Relaxed structures: YAuO2

One point defect at a time was put into strained YAuO2: O vacancy; Au vacancy; Y-on-Au antisite. The perfect cell has 32 atoms. Its lattice was held, and the atoms relaxed.

A neutral O vacancy in YAuO2 (P63/mmc), under -1.5% of biaxial strain in the (0001) plane, 32-atom cell, relaxed in PBE (VASP):
{"group": "P3m1", "cell": {"a": 7.056, "c": 12.236}, "sites": [["Au", "1a", 0, 0, 0.1806], ["Au", "1c", "2/3", "1/3", 0.7489], ["Au", "3d", 0.0033, 0.5016, 0.2515], ["Au", "3d", 0.1637, 0.3274, 0.7549], ["O", "1a", 0, 0, 0.4191], ["O", "1c", "2/3", "1/3", 0.5834], ["O", "1c", "2/3", "1/3", 0.9177], ["O", "3d", 0.006, 0.503, 0.4174], ["O", "3d", 0.1634, 0.3268, 0.923], ["O", "3d", 0.166, 0.332, 0.5886], ["O", "3d", 0.501, 0.002, 0.0846], ["Y", "1b", "1/3", "2/3", 0.006], ["Y", "1b", "1/3", "2/3", 0.5092], ["Y", "3d", 0.3269, 0.1635, 0.4967], ["Y", "3d", 0.3403, 0.1701, 0.0006]]}

A neutral Au vacancy in YAuO2 (P63/mmc), under -1.5% of biaxial strain in the (0001) plane, 32-atom cell, relaxed in PBE (VASP):
{"group": "P-6m2", "cell": {"a": 7.056, "c": 12.236}, "sites": [["Au", "1f", "2/3", "1/3", 0.5], ["Au", "3j", 0.5012, 0.0023, 0], ["Au", "3k", 0.1732, 0.3463, 0.5], ["O", "2g", 0, 0, 0.1777], ["O", "2i", "2/3", "1/3", 0.335], ["O", "6n", 0.1716, 0.3433, 0.3349], ["O", "6n", 0.5015, 0.003, 0.1649], ["Y", "2h", "1/3", "2/3", 0.2443], ["Y", "6n", 0.3265, 0.1633, 0.2488]]}

A neutral Y-on-Au antisite in YAuO2 (P63/mmc), under -1.5% of biaxial strain in the (0001) plane, 32-atom cell, relaxed in PBE (VASP):
{"group": "P-6m2", "cell": {"a": 7.056, "c": 12.236}, "sites": [["Au", "1f", "2/3", "1/3", 0.5], ["Au", "3j", 0.5067, 0.0134, 0], ["Au", "3k", 0.1719, 0.3437, 0.5], ["O", "2g", 0, 0, 0.1737], ["O", "2i", "2/3", "1/3", 0.3362], ["O", "6n", 0.1723, 0.3446, 0.3338], ["O", "6n", 0.5049, 0.0098, 0.1684], ["Y", "1a", 0, 0, 0], ["Y", "2h", "1/3", "2/3", 0.2361], ["Y", "6n", 0.3339, 0.1669, 0.2589]]}
